Relaxed structures: TeO3

In TeO3, one Te atom in 8 was replaced by Y, Zr or Rh. All runs used one cell of 32 atoms, in which the atoms and the lattice relaxed.

Y substituting for Te in TeO3 (R-3c), 1 in 8, spin-polarized, relaxed in r2SCAN:
{"group": "R-3", "cell": {"a": 9.923, "c": 13.512}, "sites": [["O", "18f", 0.0026, 0.8247, 0.4021], ["O", "18f", 0.0059, 0.6518, 0.9032], ["O", "18f", 0.0072, 0.8237, 0.7465], ["O", "18f", 0.0242, 0.1694, 0.9194], ["Te", "3a", 0, 0, 0], ["Te", "9d", 0, 0.5, 0.5], ["Te", "9e", 0, 0.5, 0], ["Y", "3b", 0, 0, 0.5]]}

Y substituting for Te in TeO3 (R-3c), 1 in 8, spin-polarized, relaxed in PBEsol:
{"group": "R-3", "cell": {"a": 9.962, "c": 13.559}, "sites": [["O", "18f", 0.004, 0.6527, 0.9037], ["O", "18f", 0.0044, 0.8264, 0.4031], ["O", "18f", 0.0073, 0.8262, 0.747], ["O", "18f", 0.0208, 0.1696, 0.9198], ["Te", "3a", 0, 0, 0], ["Te", "9d", 0, 0.5, 0.5], ["Te", "9e", 0, 0.5, 0], ["Y", "3b", 0, 0, 0.5]]}

Zr substituting for Te in TeO3 (R-3c), 1 in 8, spin-polarized, relaxed in r2SCAN:
{"group": "R-3", "cell": {"a": 9.991, "c": 13.325}, "sites": [["O", "18f", 0.0046, 0.819, 0.7487], ["O", "18f", 0.0051, 0.6852, 0.2442], ["O", "18f", 0.019, 0.8436, 0.41], ["O", "18f", 0.0212, 0.1677, 0.9182], ["Te", "3a", 0, 0, 0], ["Te", "9d", 0, 0.5, 0.5], ["Te", "9e", 0, 0.5, 0], ["Zr", "3b", 0, 0, 0.5]]}

Zr substituting for Te in TeO3 (R-3c), 1 in 8, spin-polarized, relaxed in PBEsol:
{"group": "R-3", "cell": {"a": 10.03, "c": 13.358}, "sites": [["O", "18f", 0.0045, 0.8215, 0.7486], ["O", "18f", 0.0046, 0.6827, 0.2443], ["O", "18f", 0.018, 0.1676, 0.9182], ["O", "18f", 0.0193, 0.8442, 0.4108], ["Te", "3a", 0, 0, 0], ["Te", "9d", 0, 0.5, 0.5], ["Te", "9e", 0, 0.5, 0], ["Zr", "3b", 0, 0, 0.5]]}

Rh substituting for Te in TeO3 (R-3c), 1 in 8, spin-polarized, relaxed in r2SCAN:
{"group": "R-3", "cell": {"a": 9.849, "c": 13.083}, "sites": [["O", "18f", 0.0011, 0.6807, 0.2484], ["O", "18f", 0.0014, 0.8207, 0.749], ["O", "18f", 0.0127, 0.8456, 0.4171], ["O", "18f", 0.0147, 0.1668, 0.9169], ["Rh", "3b", 0, 0, 0.5], ["Te", "3a", 0, 0, 0], ["Te", "9d", 0, 0.5, 0.5], ["Te", "9e", 0, 0.5, 0]]}

Rh substituting for Te in TeO3 (R-3c), 1 in 8, spin-polarized, relaxed in PBEsol:
{"group": "R-3", "cell": {"a": 9.879, "c": 13.123}, "sites": [["O", "18f", 0.0011, 0.6777, 0.2482], ["O", "18f", 0.0018, 0.8238, 0.7488], ["O", "18f", 0.0111, 0.8449, 0.4175], ["O", "18f", 0.0116, 0.1667, 0.9168], ["Rh", "3b", 0, 0, 0.5], ["Te", "3a", 0, 0, 0], ["Te", "9d", 0, 0.5, 0.5], ["Te", "9e", 0, 0.5, 0]]}
